HfWGe2Si2 (C2)

This crystal was modelled from TiMoGe2Si2 (C2; itself made from TiSi2 by substitution) by replacing Mo by W, then replacing Ti by Hf.

We optimised the atoms and lattice with plane-wave r2SCAN in VASP, keeping the symmetry. For comparison we relaxed it with PBEsol (VASP) and the machine-learned potential PET-OMat-S.

Computing times, on virtual CPUs of a shared server
Method | k-points | One run
r2SCAN (VASP) | 11×11×9 | not given
r2SCAN (GPAW) | 11×11×9 | 4.1 min on 8 CPUs
PBEsol (VASP) | 11×11×9 | not given
rSCAN (GPAW) | 11×11×9 | 5.6 min on 6 CPUs
PET-OMat-S | n/a | under 1 s on 1 CPU
One run is the wall time to compute the 6-atom cell from scratch, at fixed geometry with those k-points, plus any analysis of its bands, orbitals and charges, which differs between methods.

The density of states is a broadened average over interpolated bands, and can be 20% or more from the value at the Fermi level itself.

The crystal is monoclinic (C2). Its primitive cell in POSCAR format:
HfWGe2Si2
1.0
2.4347 -4.4532 0.0044
2.4347 4.4532 0.0044
-2.4269 0 4.3295
Si Hf Ge W
2 1 2 1
Direct
0.1463 0.8537 0
0.1076 0.8924 0.5
0.5033 0.4967 0
0.8483 0.1517 0
0.4011 0.5989 0.5
0.7434 0.2566 0.5

Formation energy (eV/atom): r2SCAN gives −0.183, PBEsol gives −0.317, PET-OMat-S gives −0.227
Volume per atom (Å³): r2SCAN gives 15.66, PBEsol gives 15.32, PET-OMat-S gives 15.67
Bulk modulus (GPa): PET-OMat-S gives 155
Density of states at E_F (states/eV per atom): r2SCAN gives 0.19, PBEsol gives 0.33

It has no band gap in r2SCAN, and the states at the Fermi level are mainly W d and Hf d.

At 0 K, PET-OMat-S finds no imaginary vibration in a supercell of 48 atoms.